Relaxed structures: HfMoFe4

One point defect at a time was put into HfMoFe4: Mo vacancy; Mo-on-Hf antisite. The perfect cell has 24 atoms. Its lattice was held, and the atoms relaxed.

HfMoFe4 (F-43m), spin-polarized, relaxed in PBEsol (our DFT code):
{"group": "F-43m", "cell": {"a": 6.705}, "sites": [["Fe", "16e", 0.1255, 0.1255, 0.3745], ["Hf", "4a", 0, 0, 0], ["Mo", "4d", 0.25, 0.25, 0.75]]}

HfMoFe4 (F-43m), spin-polarized, relaxed in MS0 (VASP) (doubtful):
{"group": "F-43m", "cell": {"a": 6.785}, "sites": [["Fe", "16e", 0.124, 0.124, 0.376], ["Hf", "4a", 0, 0, 0], ["Mo", "4d", 0.25, 0.25, 0.75]]}

A neutral Mo vacancy in HfMoFe4 (F-43m), 24-atom cell, spin-polarized, relaxed in PBEsol (our DFT code):
{"group": "P-43m", "cell": {"a": 6.705}, "sites": [["Fe", "4e", 0.1227, 0.1227, 0.1227], ["Fe", "12i", 0.1194, 0.3706, 0.3706], ["Hf", "4e", 0.2668, 0.2668, 0.7332], ["Mo", "3d", 0, 0, 0.5]]}

A neutral Mo vacancy in HfMoFe4 (F-43m), 24-atom cell, spin-polarized, relaxed in MS0 (VASP) (doubtful):
{"group": "P-43m", "cell": {"a": 6.785}, "sites": [["Fe", "4e", 0.1243, 0.1243, 0.1243], ["Fe", "12i", 0.1188, 0.3706, 0.3706], ["Hf", "4e", 0.2731, 0.2731, 0.7269], ["Mo", "3d", 0, 0, 0.5]]}

A neutral Mo vacancy in HfMoFe4 (F-43m), 24-atom cell, spin-polarized, relaxed in r2SCAN (our DFT code) (doubtful):
{"group": "P-43m", "cell": {"a": 6.918}, "sites": [["Fe", "4e", 0.1243, 0.1243, 0.1243], ["Fe", "12i", 0.122, 0.3723, 0.3723], ["Hf", "4e", 0.2622, 0.2622, 0.7378], ["Mo", "3d", 0, 0, 0.5]]}

A neutral Mo-on-Hf antisite in HfMoFe4 (F-43m), 24-atom cell, spin-polarized, relaxed in PBEsol (our DFT code):
{"group": "P-43m", "cell": {"a": 6.705}, "sites": [["Fe", "4e", 0.3751, 0.3751, 0.3751], ["Fe", "12i", 0.1237, 0.1237, 0.372], ["Hf", "3c", 0, 0.5, 0.5], ["Mo", "1a", 0, 0, 0], ["Mo", "4e", 0.2369, 0.2369, 0.7631]]}

A neutral Mo-on-Hf antisite in HfMoFe4 (F-43m), 24-atom cell, spin-polarized, relaxed in MS0 (VASP) (doubtful):
{"group": "P-43m", "cell": {"a": 6.785}, "sites": [["Fe", "4e", 0.3751, 0.3751, 0.3751], ["Fe", "12i", 0.1231, 0.1231, 0.3753], ["Hf", "3c", 0, 0.5, 0.5], ["Mo", "1a", 0, 0, 0], ["Mo", "4e", 0.2343, 0.2343, 0.7657]]}

A neutral Mo-on-Hf antisite in HfMoFe4 (F-43m), 24-atom cell, spin-polarized, relaxed in r2SCAN (our DFT code) (doubtful):
{"group": "P-43m", "cell": {"a": 6.918}, "sites": [["Fe", "4e", 0.3754, 0.3754, 0.3754], ["Fe", "12i", 0.124, 0.124, 0.3741], ["Hf", "3c", 0, 0.5, 0.5], ["Mo", "1a", 0, 0, 0], ["Mo", "4e", 0.2431, 0.2431, 0.7569]]}
